Relaxed structures: In4P2AsSb

One point defect at a time was put into In4P2AsSb: In vacancy (next to 3 P and 1 Sb); Sb-on-In antisite (next to 1 As and 3 Sb). The perfect cell has 32 atoms. Its lattice was held, and the atoms relaxed.

In4P2AsSb (P3m1), relaxed in r2SCAN+rVV10:
{"group": "P3m1", "cell": {"a": 4.295, "c": 14.18}, "sites": [["As", "1b", "1/3", "2/3", 0.3023], ["In", "1b", "1/3", "2/3", 0.0034], ["In", "1b", "1/3", "2/3", 0.4872], ["In", "1c", "2/3", "1/3", 0.2397], ["In", "1c", "2/3", "1/3", 0.7674], ["P", "1b", "1/3", "2/3", 0.8224], ["P", "1c", "2/3", "1/3", 0.059], ["Sb", "1c", "2/3", "1/3", 0.5686]]}

A neutral In vacancy (next to 3 P and 1 Sb) in In4P2AsSb (P3m1), 32-atom cell, spin-polarized, relaxed in r2SCAN:
{"group": "P3m1", "cell": {"a": 8.629, "c": 14.234}, "sites": [["As", "1a", 0, 0, 0.3034], ["As", "3d", 0.5012, 0.0024, 0.3011], ["In", "1a", 0, 0, 0.0019], ["In", "1a", 0, 0, 0.4876], ["In", "1c", "2/3", "1/3", 0.2328], ["In", "3d", 0.0009, 0.5005, 0.9976], ["In", "3d", 0.1664, 0.3328, 0.2377], ["In", "3d", 0.1702, 0.3404, 0.7747], ["In", "3d", 0.512, 0.0239, 0.4848], ["P", "1a", 0, 0, 0.8206], ["P", "1c", "2/3", "1/3", 0.0546], ["P", "3d", 0.1668, 0.3336, 0.0582], ["P", "3d", 0.5028, 0.0057, 0.819], ["Sb", "1c", "2/3", "1/3", 0.5995], ["Sb", "3d", 0.1703, 0.3405, 0.5704]]}

A neutral In vacancy (next to 3 P and 1 Sb) in In4P2AsSb (P3m1), 32-atom cell, spin-polarized, relaxed in PBEsol:
{"group": "P3m1", "cell": {"a": 8.592, "c": 14.143}, "sites": [["As", "1a", 0, 0, 0.3031], ["As", "3d", 0.502, 0.004, 0.3024], ["In", "1a", 0, 0, 0.0012], ["In", "1a", 0, 0, 0.4883], ["In", "1c", "2/3", "1/3", 0.2317], ["In", "3d", 0.0004, 0.5002, 0.9946], ["In", "3d", 0.1669, 0.3338, 0.2378], ["In", "3d", 0.1715, 0.343, 0.7754], ["In", "3d", 0.5166, 0.0331, 0.4876], ["P", "1a", 0, 0, 0.8195], ["P", "1c", "2/3", "1/3", 0.0531], ["P", "3d", 0.1674, 0.3349, 0.057], ["P", "3d", 0.5077, 0.0154, 0.815], ["Sb", "1c", "2/3", "1/3", 0.6127], ["Sb", "3d", 0.1716, 0.3431, 0.5706]]}

A neutral In vacancy (next to 3 P and 1 Sb) in In4P2AsSb (P3m1), 32-atom cell, spin-polarized, relaxed in r2SCAN+rVV10:
{"group": "P3m1", "cell": {"a": 8.59, "c": 14.18}, "sites": [["As", "1a", 0, 0, 0.3032], ["As", "3d", 0.5014, 0.0028, 0.3016], ["In", "1a", 0, 0, 0.0016], ["In", "1a", 0, 0, 0.4876], ["In", "1c", "2/3", "1/3", 0.2327], ["In", "3d", 0.0005, 0.5003, 0.9967], ["In", "3d", 0.1666, 0.3332, 0.2378], ["In", "3d", 0.1706, 0.3412, 0.7749], ["In", "3d", 0.5132, 0.0265, 0.4856], ["P", "1a", 0, 0, 0.8201], ["P", "1c", "2/3", "1/3", 0.0544], ["P", "3d", 0.167, 0.3341, 0.0578], ["P", "3d", 0.5051, 0.0103, 0.8176], ["Sb", "1c", "2/3", "1/3", 0.6035], ["Sb", "3d", 0.1706, 0.3411, 0.5706]]}

A neutral Sb-on-In antisite (next to 1 As and 3 Sb) in In4P2AsSb (P3m1), 32-atom cell, relaxed in r2SCAN:
32
Lattice="4.3144 -7.4728 0 -8.6289 0 0 0 0 -14.2344" pbc="T T T"
P 2.107 -6.243 -11.757
P -2.14 -6.187 -11.675
P -4.282 -2.477 -11.675
P 0.038 -2.456 -11.711
In -4.327 -7.416 -11.034
In -6.441 -3.757 -11.032
In -0.019 -7.471 -10.905
In -2.098 -3.689 -10.907
Sb -4.343 -7.146 -8.227
Sb -6.222 -3.9 -8.224
Sb -4.443 -0.062 -8.062
Sb -1.809 -3.522 -8.025
Sb 0.467 -2.203 -6.972
In 2.008 -6.301 -6.869
In -2.141 -6.056 -6.895
In -4.17 -2.544 -6.896
As -2.281 -6.286 -4.274
As -4.437 -2.551 -4.275
As 2.084 -6.258 -4.248
As -0.213 -2.603 -4.192
In 2 -3.746 -3.374
In -0.098 -0.115 -3.375
In -4.407 -0.041 -3.424
In -2.329 -3.824 -3.289
P 2.122 -3.753 -0.806
P -4.384 -0.028 -0.848
P -0.043 -0.004 -0.806
P -2.222 -3.761 -0.742
In 2.086 -6.256 -0.085
In -0.037 -2.5 -0.063
In -2.194 -6.242 -0.015
In -4.357 -2.497 -0.014

A neutral Sb-on-In antisite (next to 1 As and 3 Sb) in In4P2AsSb (P3m1), 32-atom cell, relaxed in PBEsol:
32
Lattice="4.2958 -7.4405 0 -8.5915 0 0 0 0 -14.1427" pbc="T T T"
P 2.105 -6.212 -11.68
P -2.137 -6.152 -11.595
P -4.259 -2.475 -11.596
P 0.044 -2.442 -11.614
In -4.306 -7.383 -10.943
In -0.017 -7.437 -10.866
In -6.41 -3.738 -10.945
In -2.085 -3.671 -10.819
Sb -6.14 -4.007 -8.152
Sb -4.404 -7.029 -8.147
Sb -1.707 -3.455 -7.962
Sb -4.57 -0.145 -8.042
Sb 0.604 -2.127 -6.966
In 1.84 -6.366 -6.79
In -2.165 -5.972 -6.843
In -4.114 -2.588 -6.842
As -0.198 -2.579 -4.287
As -2.262 -6.251 -4.237
As 2.071 -6.23 -4.196
As -4.409 -2.533 -4.237
In 1.985 -3.712 -3.368
In -0.087 -0.122 -3.368
In -4.386 -0.038 -3.374
In -2.298 -3.793 -3.277
P 2.109 -3.735 -0.807
P -4.374 -0.031 -0.816
P -0.044 -0.006 -0.807
P -2.19 -3.731 -0.738
In 2.075 -6.229 -0.099
In -2.194 -6.205 -0.023
In -4.334 -2.497 -0.024
In -0.023 -2.48 -0.047

A neutral Sb-on-In antisite (next to 1 As and 3 Sb) in In4P2AsSb (P3m1), 32-atom cell, relaxed in r2SCAN+rVV10:
32
Lattice="4.2949 -7.439 0 -8.5898 0 0 0 0 -14.1801" pbc="T T T"
P 2.099 -6.214 -11.724
P 0.049 -2.439 -11.666
P -2.124 -6.145 -11.62
P -4.247 -2.468 -11.62
In -4.302 -7.376 -10.983
In -6.403 -3.738 -10.983
In -0.016 -7.436 -10.848
In -2.067 -3.66 -10.805
Sb -4.318 -7.07 -8.197
Sb -6.145 -3.905 -8.197
Sb -4.467 -0.087 -8.025
Sb -1.651 -3.42 -7.945
In -2.123 -5.953 -6.869
In -4.08 -2.562 -6.869
Sb 0.658 -2.087 -6.905
In 1.965 -6.291 -6.845
As -2.311 -6.282 -4.269
As -4.46 -2.561 -4.269
As 2.047 -6.244 -4.235
As -0.291 -2.635 -4.245
In 1.926 -3.732 -3.388
In -0.133 -0.166 -3.388
In -4.418 -0.059 -3.427
In -2.375 -3.838 -3.263
P -4.38 -0.037 -0.855
P 2.099 -3.738 -0.822
P -0.052 -0.014 -0.823
P -2.223 -3.751 -0.731
In 2.065 -6.234 -0.1
In -0.045 -2.493 -0.058
In -2.196 -6.221 -0.008
In -4.349 -2.492 -0.008
